NbTiW4CN5 (Pm)

This crystal was derived from NbW5CN5 (Pm; itself made from WN by substitution) by replacing 20% of the W by Mo in an ordered pattern, then replacing Mo by Ti.

The geometry is from r2SCAN (our DFT code, 500 eV cutoff) under symmetry constraints. Values from the hybrid HSE06 (our DFT code) and the machine-learned potential MACE-MPA-0 follow a separate relaxation.

Computing times, on virtual CPUs of a shared AMD EPYC server
Method | k-points | One run
r2SCAN (our DFT code) | 7×12×4 | 2 min on 1 CPU
r2SCAN+rVV10 (our DFT code) | 7×12×4 | 88 s on 1 CPU
r2SCAN-L (VASP) | 7×12×4 | not given
HSEsol (our DFT code) | 7×11×4 | 80 s on 6 CPUs
HSE06 (our DFT code) | 7×11×4 | 80 s on 6 CPUs
MACE-MPA-0 | n/a | under 1 s on 1 CPU
One run is the wall time to compute the 12-atom cell from scratch, at fixed geometry with those k-points, plus any analysis of its bands, orbitals and charges, which differs between methods.

The formation energy's elemental references include diamond-cubic C. HSE06 tends to make a metal's bands too wide and its moments too large, so a GGA is often nearer to measurement. The density of states is a broadened average over interpolated bands, and can be 20% or more from the value at the Fermi level itself.

data_NbTiW4CN5
_symmetry_space_group_name_H-M 'Pm'
_symmetry_Int_Tables_number 6
_cell_length_a 5
_cell_length_b 2.887
_cell_length_c 8.475
_cell_angle_alpha 90
_cell_angle_beta 90.05
_cell_angle_gamma 90
loop_
_atom_site_label
_atom_site_fract_x
_atom_site_fract_y
_atom_site_fract_z
C1 0.8378 0.5 0.6643
N1 0.8344 0.5 0.0007
N2 0.8317 0.5 0.3348
N3 0.3312 0 0.0056
N4 0.3333 0 0.3327
N5 0.3304 0 0.6616
Nb1 0.5007 0.5 0.8338
Ti1 0.001 0 0.1668
W1 0.999 0 0.4981
W2 0.9975 0 0.8344
W3 0.4996 0.5 0.1673
W4 0.5033 0.5 0.4998

At 0 K, MACE-MPA-0 finds no imaginary vibration in a supercell of 48 atoms.

Method | Formation energy (eV/atom) | Volume per atom (Å³) | Bulk modulus (GPa) | Density of states within 0.4 eV of E_F (states/eV per atom)
r2SCAN | −0.761 | 10.20 | n/a | 0.30
HSE06 | −0.680 | 10.04 | n/a | 0.25
MACE-MPA-0 | −0.538 | 10.07 | 361 | n/a

It has no band gap in r2SCAN, and the states at the Fermi level are mainly W d. It has none in HSEsol or HSE06 either.